Relaxed structures: SnO2

One point defect at a time was put into SnO2: Sn vacancy; H interstitial. The perfect cell has 24 atoms. Its lattice was held, and the atoms relaxed.

SnO2 (I-42d), relaxed in AM05 (SIESTA) (doubtful: it relaxed to a cell whose proportions differ from the given one's by over 8%):
{"group": "I-42d", "cell": {"a": 5.827, "c": 7.504}, "sites": [["O", "8d", 0.1667, 0.25, 0.125], ["Sn", "4a", 0, 0, 0]]}

A neutral Sn vacancy in SnO2 (I-42d), 24-atom cell, spin-polarized, relaxed in r2SCAN (VASP):
23
Lattice="0 5.7882 -5.7882 0 5.7882 5.7882 8.0507 0 -5.7882" pbc="T T T"
O 7.239 7.344 -6.718
O 7.185 1.351 -6.172
Sn 6.071 2.89 -5.791
Sn 6.17 8.679 -5.791
O 7.185 4.43 -5.409
Sn 0.272 5.759 -5.38
O 7.239 10.014 -4.864
O 5.036 7.791 -4.471
O 4.901 2.547 -4.281
O 0.8 6.623 -3.617
O 2.91 9.984 -3.602
O 2.675 4.734 -3.257
Sn 3.871 8.384 -3.03
Sn 3.871 3.185 -2.764
O 2.675 6.835 -2.537
O 2.91 1.585 -2.191
O 0.8 4.946 -2.176
O 4.901 9.022 -1.512
O 5.036 3.778 -1.322
O 1.218 10.94 -1.207
Sn 0.272 5.81 -0.414
O 1.218 6.417 1.202
Sn 2.011 5.785 2.891

A neutral Sn vacancy in SnO2 (I-42d), 24-atom cell, spin-polarized, relaxed in PBE (VASP):
23
Lattice="0 5.8353 -5.8353 0 5.8353 5.8353 8.1355 0 -5.8353" pbc="T T T"
O 7.298 7.386 -6.784
O 7.243 1.375 -6.315
Sn 6.118 2.914 -5.838
Sn 6.241 8.749 -5.838
Sn 0.244 5.82 -5.472
O 7.243 4.453 -5.361
O 7.298 10.113 -4.892
O 5.12 7.843 -4.488
O 4.94 2.466 -4.328
O 0.815 6.667 -3.694
O 2.962 10.09 -3.688
O 2.723 4.74 -3.256
Sn 3.936 8.49 -3.053
Sn 3.936 3.173 -2.787
O 2.723 6.923 -2.585
O 2.962 1.573 -2.152
O 0.815 4.996 -2.147
O 4.94 9.198 -1.513
O 5.12 3.82 -1.353
O 1.208 10.982 -1.244
Sn 0.244 5.843 -0.368
O 1.208 6.517 1.239
Sn 2.042 5.832 2.915

A neutral Sn vacancy in SnO2 (I-42d), 24-atom cell, spin-polarized, relaxed in AM05 (SIESTA):
23
Lattice="0 5.8273 -5.8273 0 5.8273 5.8273 7.5045 0 -5.8273" pbc="T T T"
O 6.727 7.4 -6.907
O 6.783 1.36 -6.428
Sn 5.704 2.91 -5.83
Sn 5.741 8.737 -5.83
Sn 0.296 5.779 -5.425
O 6.783 4.46 -5.232
O 6.727 10.075 -4.753
O 4.688 7.702 -4.493
O 4.556 2.314 -4.322
O 0.678 6.698 -3.614
O 2.458 4.785 -3.368
Sn 3.598 8.471 -3.023
Sn 3.598 3.176 -2.809
O 2.458 6.863 -2.465
O 0.678 4.949 -2.219
O 2.68 1.591 -2.022
O 4.556 9.333 -1.511
O 4.688 3.946 -1.339
O 1.181 10.807 -1.219
Sn 0.296 5.868 -0.408
O 1.181 6.667 1.214
O 2.68 4.229 2.017
Sn 1.87 5.824 2.911

A neutral H interstitial in SnO2 (I-42d), 24-atom cell, relaxed in r2SCAN (VASP):
25
Lattice="0 5.7882 -5.7882 0 5.7882 5.7882 8.0507 0 -5.7882" pbc="T T T"
Sn 8.041 5.773 -11.527
O 5.087 3.737 -7.334
O 7.013 7.245 -6.692
Sn 6.073 2.867 -5.889
Sn 8.005 5.786 -5.851
Sn 6.056 8.682 -5.777
O 7.025 4.325 -4.988
O 7.044 10.114 -4.889
O 4.916 7.807 -4.45
O 5.05 2.032 -4.423
O 1.057 6.672 -4.369
O 3.012 4.371 -3.785
Sn 4.167 3.022 -3.007
Sn 2.018 5.811 -2.895
Sn 4.016 8.672 -2.939
O 3.025 1.464 -2.176
O 3.032 7.244 -2.04
O 1.002 4.934 -1.475
O 4.987 3.744 -1.403
O 1.12 10.742 -1.335
H 3.035 1.467 -1.2
O 7.092 7.193 -0.902
O 0.927 6.643 1.426
O 3.005 4.336 2.001
Sn 1.874 5.682 2.82

A neutral H interstitial in SnO2 (I-42d), 24-atom cell, relaxed in PBE (VASP):
25
Lattice="0 5.8353 -5.8353 0 5.8353 5.8353 8.1355 0 -5.8353" pbc="T T T"
Sn 8.117 5.819 -11.625
O 5.134 3.781 -7.383
O 7.094 7.311 -6.759
Sn 6.138 2.894 -5.931
Sn 8.096 5.835 -5.906
Sn 6.124 8.753 -5.819
O 7.109 4.362 -5.022
O 7.118 10.196 -4.909
O 4.979 7.857 -4.477
O 5.118 2.046 -4.44
O 1.073 6.736 -4.42
O 3.055 4.413 -3.832
Sn 4.216 3.057 -3.022
Sn 4.063 8.739 -2.957
Sn 2.04 5.86 -2.928
O 3.051 1.474 -2.198
O 3.059 7.303 -2.045
O 1.013 4.964 -1.498
O 5.038 3.795 -1.4
O 1.113 10.801 -1.351
H 3.044 1.488 -1.216
O 7.155 7.249 -0.921
O 0.94 6.7 1.437
O 3.039 4.363 2.005
Sn 1.886 5.711 2.843
